Crystal record: MoSnS2Se2 (C2/m)

MoSnS2Se2 was modelled from HfSnS2Se2 (C2/m; itself made from SnSe2 by substitution) by replacing Hf by Mo.

Method
The geometry is from r2SCAN+rVV10 (our DFT code, 500 eV cutoff) under symmetry constraints. Single-point runs followed with the hybrid HSE06 (our DFT code). Values from rVV10 (our DFT code) and LDA (VASP) follow a separate relaxation.

Computing times, on virtual CPUs of a shared AMD EPYC server
Method | k-points | One run
r2SCAN+rVV10 (our DFT code) | 10×7×10 | 2.2 min on 1 CPU
rVV10 (our DFT code) | 10×7×10 | 89 s on 1 CPU
LDA (VASP) | 10×7×10 | not given
r2SCAN (our DFT code) | 10×7×10 | 94 s on 1 CPU
HSE06 (our DFT code) | 8×6×8 | 71 s on 6 CPUs
PBEsol+DMFT (w2dynamics) | 10×6×10 | not given
One run is the wall time to compute the 6-atom cell from scratch, at fixed geometry with those k-points, plus any analysis of its bands, orbitals and charges, which differs between methods. DMFT's k-points and times are for primitive cells, which can have fewer atoms, and one run covers its bands and all the iterations of its loop.

A machine-learned potential finds that this structure, once disturbed, distorts and gains at least 53 meV per atom. The formation energy's elemental references include the S8 molecule. HSE06 tends to make a metal's bands too wide and its moments too large, so a GGA is often nearer to measurement. The density of states is a broadened average over interpolated bands, and can be 20% or more from the value at the Fermi level itself.

Properties
Formation energy (eV/atom): r2SCAN+rVV10 gives −0.485, rVV10 gives −0.415, LDA gives −0.455
Volume per atom (Å³): r2SCAN+rVV10 gives 22.34, rVV10 gives 23.05, LDA gives 20.64
Bulk modulus (GPa): r2SCAN+rVV10 gives 39, rVV10 gives 41
Density of states at E_F (states/eV per atom): r2SCAN+rVV10 gives 0.42, HSE06 gives 0.31, rVV10 gives 0.46, LDA gives 0.50
Shear modulus (GPa): r2SCAN+rVV10 gives 26, rVV10 gives 24
Highest phonon at Γ (cm⁻¹): rVV10 gives 300

It has no band gap in r2SCAN+rVV10. It has none in HSE06 either. Dynamical mean-field theory (PBEsol+DMFT in w2dynamics; U = 3.2 eV and J = 0.53 eV on Mo d; a static U of 3 eV on S p and 3 eV on Se p) describes the paramagnet at 600 K. Such results depend on U and J, and some true Mott insulators stay metals. The paramagnet is a Fermi liquid. It has a mass enhancement of 1.2 and no large unscreened d moment.

Stability
At 0 K, rVV10 finds it unstable, with imaginary vibration at the zone centre (down to 86i cm⁻¹).

Structure
Monoclinic, C2/m (No. 12), with a = 13.130 Å, b = 3.534 Å, c = 6.583 Å, β = 118.7°
S 4i (0.6186, 0, 0.318)
Se 4i (0.1347, 0, 0.788)
Sn 2a (0, 0, 0)
Mo 2d (0, 1/2, 1/2)